Relaxed structures: YScN2

One point defect at a time was put into YScN2: Sc vacancy (site 2 of 4); N interstitial. The perfect cell has 48 atoms. Its lattice was held, and the atoms relaxed.

YScN2 (R3m), relaxed in r2SCAN+D3(BJ):
{"group": "R3m", "cell": {"a": 3.314, "c": 64.913}, "sites": [["N", "3a", 0, 0, 0.0594], ["N", "3a", 0, 0, 0.1919], ["N", "3a", 0, 0, 0.3094], ["N", "3a", 0, 0, 0.4369], ["N", "3a", 0, 0, 0.5644], ["N", "3a", 0, 0, 0.6868], ["N", "3a", 0, 0, 0.8144], ["N", "3a", 0, 0, 0.9369], ["Sc", "3a", 0, 0, 0.2507], ["Sc", "3a", 0, 0, 0.3731], ["Sc", "3a", 0, 0, 0.623], ["Sc", "3a", 0, 0, 0.8783], ["Y", "3a", 0, 0, 0.1257], ["Y", "3a", 0, 0, 0.5033], ["Y", "3a", 0, 0, 0.7481], ["Y", "3a", 0, 0, 0.9981]]}

A neutral Sc vacancy (site 2 of 4) in YScN2 (R3m), 48-atom cell, spin-polarized, relaxed in r2SCAN:
47
Lattice="-4.9891 -2.8805 0 0 -5.761 0 1.663 0.9602 21.716" pbc="T T T"
Y -3.315 -5.767 0.168
Y 0 -5.748 0.168
Y -1.674 -2.887 0.168
N -1.663 -4.801 1.524
N -3.326 -1.92 1.524
N 0 -1.92 1.6
Sc -3.374 -3.868 2.919
Sc 0 -3.786 2.919
Sc -1.615 -0.987 2.919
N -3.185 -5.842 4.033
N 0 -5.598 4.033
N -1.804 -2.962 4.033
Sc -1.663 -4.801 5.386
Sc -3.326 -1.92 5.386
N -1.804 -6.64 6.74
N 0 -4.003 6.74
N -3.185 -3.759 6.74
Sc -3.373 -5.734 7.858
Sc -1.616 -2.853 7.858
Sc 0 -0.054 7.858
N -1.663 -4.801 9.249
N -3.326 -1.92 9.249
N 0 -1.92 9.172
Y -1.675 -6.715 10.608
Y 0 -3.854 10.608
Y -3.315 -3.834 10.608
N -3.328 -5.76 12.089
N -1.662 -2.88 12.089
N 0 -0.002 12.089
Y -1.663 -4.801 13.515
Y -3.326 -1.92 13.515
Y 0 -1.92 13.508
N -1.664 -6.721 14.971
N -3.325 -3.84 14.971
N 0 -3.842 14.971
Y -3.326 -5.76 16.413
Y -1.663 -2.881 16.413
Y 0 -0.001 16.413
N -3.326 -7.679 17.85
N -1.661 -4.802 17.85
N -0.001 -1.921 17.85
Sc 0 -3.841 19.142
Sc -1.663 -0.96 19.142
Sc -3.326 -3.841 19.15
N -3.326 -5.758 20.405
N -1.665 -2.882 20.405
N 0.002 -0.001 20.405

A neutral Sc vacancy (site 2 of 4) in YScN2 (R3m), 48-atom cell, spin-polarized, relaxed in PBEsol (doubtful):
47
Lattice="-4.9518 -2.8589 0 0 -5.7179 0 1.6506 0.953 21.5463" pbc="T T T"
Y -3.292 -5.723 0.17
Y 0 -5.708 0.17
Y -1.659 -2.864 0.17
N -1.65 -4.764 1.513
N -3.3 -1.906 1.513
N 0.001 -1.905 1.582
Sc -3.35 -3.84 2.902
Sc 0.001 -3.755 2.903
Sc -1.601 -0.981 2.903
N -3.152 -5.803 3.997
N 0.001 -5.546 3.997
N -1.799 -2.945 3.997
Sc -3.302 -7.623 5.344
Sc -1.65 -4.765 5.344
N -1.801 -6.585 6.69
N -0.001 -3.985 6.69
N -3.153 -3.726 6.69
Sc -3.35 -5.691 7.789
Sc -1.603 -2.831 7.79
Sc -0.001 -0.056 7.789
N -0.001 -1.907 9.105
N -1.651 -4.765 9.173
N -3.302 -1.907 9.173
Y -1.66 -6.666 10.522
Y -3.293 -3.807 10.522
Y 0 -3.822 10.522
N -3.304 -5.717 11.99
N -1.649 -2.858 11.991
N -0.001 -0.002 11.99
Y -1.651 -4.765 13.41
Y -3.301 -1.906 13.41
Y 0 -1.906 13.404
N -1.652 -6.67 14.852
N -3.301 -3.812 14.852
N 0 -3.813 14.852
Y -3.301 -5.717 16.288
Y -1.651 -2.859 16.288
Y 0 0 16.288
N -3.301 -7.622 17.715
N -1.649 -4.766 17.715
N -0.001 -1.907 17.715
Sc -3.301 -3.812 19.002
Sc 0 -3.812 18.995
Sc -1.651 -0.953 18.995
N -3.301 -5.715 20.245
N -1.653 -2.86 20.245
N 0.003 -0.001 20.245

A neutral Sc vacancy (site 2 of 4) in YScN2 (R3m), 48-atom cell, spin-polarized, relaxed in r2SCAN+D3(BJ):
47
Lattice="-4.9705 -2.8697 0 0 -5.7394 0 1.6568 0.9566 21.6377" pbc="T T T"
Y -3.303 -5.745 0.169
Y 0 -5.727 0.169
Y -1.667 -2.876 0.169
N -1.657 -4.783 1.526
N -3.313 -1.913 1.526
N 0 -1.913 1.597
Sc -3.362 -3.854 2.911
Sc 0 -3.771 2.911
Sc -1.609 -0.984 2.911
N -3.177 -5.818 4.023
N 0 -5.582 4.023
N -1.793 -2.948 4.023
Sc -1.657 -4.783 5.366
Sc -3.314 -1.913 5.366
N -1.793 -6.618 6.711
N 0 -3.983 6.711
N -3.178 -3.748 6.71
Sc -3.361 -5.712 7.826
Sc -1.609 -2.842 7.826
Sc 0 -0.055 7.826
N 0 -1.913 9.135
N -1.657 -4.783 9.208
N -3.314 -1.913 9.208
Y -1.668 -6.69 10.567
Y -3.303 -3.82 10.567
Y 0 -3.839 10.567
N -3.315 -5.739 12.042
N -1.656 -2.869 12.042
N 0 -0.002 12.042
Y -1.657 -4.783 13.465
Y -3.314 -1.913 13.465
Y 0 -1.913 13.459
N -1.658 -6.696 14.917
N -3.313 -3.826 14.917
N 0 -3.827 14.917
Y -3.314 -5.739 16.355
Y -1.657 -2.87 16.355
Y 0 -0.001 16.355
N -3.314 -7.651 17.789
N -1.655 -4.784 17.789
N -0.001 -1.914 17.788
Sc -3.313 -3.826 19.083
Sc 0 -3.826 19.075
Sc -1.657 -0.957 19.075
N -3.314 -5.737 20.334
N -1.659 -2.871 20.334
N 0.002 -0.001 20.334

A neutral N interstitial in YScN2 (R3m), 48-atom cell, spin-polarized, relaxed in r2SCAN:
49
Lattice="-4.9891 -2.8805 0 0 -5.761 0 1.663 0.9602 21.716" pbc="T T T"
Y -3.375 -5.723 0.139
Y -0.052 -5.725 0.147
Y -1.712 -2.838 0.147
N -3.356 -7.654 1.57
N -1.692 -4.773 1.57
N -0.029 -1.893 1.569
Sc -1.665 -6.71 2.841
Sc -3.326 -3.831 2.84
Sc 0 -3.83 2.84
N -3.302 -5.764 4.102
N -1.639 -2.884 4.103
N 0.023 -0.004 4.103
Sc -1.613 -4.819 5.366
Sc -3.277 -1.938 5.367
Sc 0.048 -1.938 5.366
N -3.25 -3.875 6.633
N 0.076 -3.873 6.632
N -1.588 -0.994 6.632
Sc -3.227 -5.805 7.891
Sc -1.566 -2.929 7.891
Sc 0.099 -0.047 7.896
N -1.533 -4.866 9.165
N -3.199 -1.985 9.165
N 0.129 -1.983 9.165
Y -3.177 -3.916 10.601
Y 0.149 -3.903 10.581
Y -1.525 -1.042 10.581
N -3.168 -5.866 12.018
N -1.484 -2.949 12.018
N 0.197 -0.104 12.013
Y -1.397 -4.944 13.378
Y -3.178 -1.97 13.487
Y 0.127 -2.008 13.487
N -2.831 -4.116 14.636
N 0.061 -3.774 14.962
N -1.682 -1.031 14.962
N -3.782 -3.567 15.281
Y -3.424 -5.718 16.428
Y -1.741 -2.802 16.428
Y -0.215 -5.627 16.558
N -3.433 -7.583 17.903
N -1.824 -4.697 17.9
N -0.129 -1.861 17.903
Sc -1.769 -6.682 19.174
Sc -3.421 -3.776 19.15
Sc -0.079 -3.754 19.174
N -3.403 -5.71 20.435
N -0.077 -5.706 20.434
N -1.737 -2.824 20.435

A neutral N interstitial in YScN2 (R3m), 48-atom cell, spin-polarized, relaxed in PBEsol (doubtful: it relaxed to a cell whose proportions differ from the given one's by over 8%):
49
Lattice="-4.9518 -2.8589 0 0 -5.7179 0 1.6506 0.953 21.5463" pbc="T T T"
Y -3.351 -5.679 0.14
Y -0.052 -5.681 0.149
Y -1.7 -2.817 0.149
N -3.331 -7.597 1.562
N -1.68 -4.737 1.562
N -0.029 -1.879 1.561
Sc -1.653 -6.659 2.821
Sc -3.302 -3.802 2.82
Sc -0.001 -3.801 2.819
N -3.278 -5.721 4.07
N -1.627 -2.862 4.071
N 0.023 -0.004 4.072
Sc -1.6 -4.783 5.323
Sc -3.252 -1.924 5.324
Sc 0.049 -1.924 5.324
N -3.225 -3.846 6.579
N 0.075 -3.844 6.577
N -1.576 -0.987 6.578
Sc -3.201 -5.763 7.825
Sc -1.552 -2.907 7.826
Sc 0.1 -0.048 7.83
N -1.519 -4.831 9.087
N -3.174 -1.971 9.088
N 0.128 -1.969 9.088
Y -3.151 -3.888 10.511
Y 0.148 -3.875 10.495
Y -1.513 -1.034 10.495
N -3.144 -5.821 11.922
N -1.474 -2.929 11.922
N 0.201 -0.106 11.912
Y -1.385 -4.908 13.27
Y -3.153 -1.957 13.378
Y 0.127 -1.993 13.379
N -2.809 -4.085 14.524
N 0.061 -3.746 14.846
N -1.669 -1.023 14.846
N -3.757 -3.539 15.162
Y -3.399 -5.673 16.304
Y -1.729 -2.782 16.303
Y -0.216 -5.584 16.434
N -3.409 -7.528 17.767
N -1.813 -4.66 17.768
N -0.128 -1.845 17.768
Sc -1.757 -6.631 19.026
Sc -3.398 -3.746 19.006
Sc -0.08 -3.726 19.026
N -3.378 -5.667 20.276
N -0.078 -5.663 20.275
N -1.725 -2.802 20.276

A neutral N interstitial in YScN2 (R3m), 48-atom cell, spin-polarized, relaxed in r2SCAN+D3(BJ):
49
Lattice="-4.9705 -2.8697 0 0 -5.7394 0 1.6568 0.9566 21.6377" pbc="T T T"
Y -3.363 -5.701 0.14
Y -0.052 -5.703 0.149
Y -1.706 -2.828 0.148
N -3.343 -7.626 1.567
N -1.686 -4.756 1.567
N -0.029 -1.886 1.566
Sc -1.659 -6.685 2.832
Sc -3.314 -3.816 2.831
Sc 0 -3.816 2.831
N -3.29 -5.743 4.088
N -1.633 -2.873 4.088
N 0.024 -0.004 4.089
Sc -1.607 -4.801 5.346
Sc -3.265 -1.931 5.347
Sc 0.048 -1.931 5.347
N -3.237 -3.86 6.608
N 0.075 -3.859 6.606
N -1.582 -0.99 6.606
Sc -3.215 -5.783 7.86
Sc -1.561 -2.918 7.86
Sc 0.099 -0.047 7.865
N -1.527 -4.848 9.128
N -3.187 -1.978 9.128
N 0.128 -1.975 9.128
Y 0.148 -3.889 10.541
Y -1.52 -1.038 10.541
Y -3.165 -3.902 10.56
N -3.156 -5.844 11.975
N -1.479 -2.939 11.975
N 0.198 -0.104 11.966
Y -1.39 -4.927 13.329
Y -3.166 -1.964 13.438
Y 0.127 -2 13.438
N -2.819 -4.102 14.584
N 0.06 -3.761 14.908
N -1.675 -1.026 14.908
N -3.769 -3.553 15.225
Y -3.411 -5.695 16.369
Y -1.735 -2.792 16.369
Y -0.217 -5.604 16.5
N -3.42 -7.555 17.84
N -1.818 -4.679 17.84
N -0.128 -1.854 17.84
Sc -1.763 -6.656 19.106
Sc -3.409 -3.761 19.083
Sc -0.079 -3.74 19.106
N -3.391 -5.689 20.362
N -0.078 -5.684 20.36
N -1.73 -2.813 20.362
